Computed properties of WMo2VS8 (Imm2)

The starting structure is that of MoS2 (P6_3/mmc), with 1/4 of the Mo replaced by W and 1/4 of the Mo replaced by V in one ordered arrangement.

r2SCAN+D3(BJ): meta-GGA DFT (our DFT code), gave the structure
PBE+D3(BJ): plane-wave DFT (our DFT code), relaxed for itself

Computing times, on virtual CPUs of a shared Intel Xeon (Granite Rapids) server
Method | k-points | One run
r2SCAN+D3(BJ) (our DFT code) | 10×10×10 | 2.3 min on 8 CPUs
r2SCAN+D3(BJ) (VASP) | 10×10×10 | not given
PBE+D3(BJ) (our DFT code) | 10×10×10 | 5.5 min on 2 CPUs
r2SCAN (our DFT code) | 10×10×10 | 4.1 min on 2 CPUs
One run is the wall time to compute the 12-atom cell from scratch, at fixed geometry with those k-points, plus any analysis of its bands, orbitals and charges, which differs between methods.

The density of states is a broadened average over interpolated bands, and can be 20% or more from the value at the Fermi level itself. The formation energy's elemental references include the S8 molecule. The k-mesh alone can make changes of about 3% in the density of states, so its trend here is hardly resolved.

Method | Formation energy (eV/atom) | Volume per atom (Å³) | Density of states within 0.4 eV of E_F (states/eV per atom)
r2SCAN+D3(BJ) | −1.048 | 17.66 | 0.22
PBE+D3(BJ) | −0.996 | 17.05 | 0.24

It has no band gap in r2SCAN+D3(BJ), and the states at the Fermi level are mainly V d and W d. The tight-binding model GFN1-xTB disagrees on the density of states within 0.4 eV of E_F, giving 0.39 states/eV per atom.

Orthorhombic, Imm2 (No. 44), with a = 3.168 Å, b = 24.344 Å, c = 5.494 Å
S 4d (0, 0.3137, 0.667), 4d (0, 0.0616, 0.326), 4d (0, 0.1862, 0.667), 4d (0, 0.4380, 0.339)
V 2b (1/2, 0, 0.172)
Mo 4d (0, 0.2501, 0.334)
W 2a (0, 0, 0.662)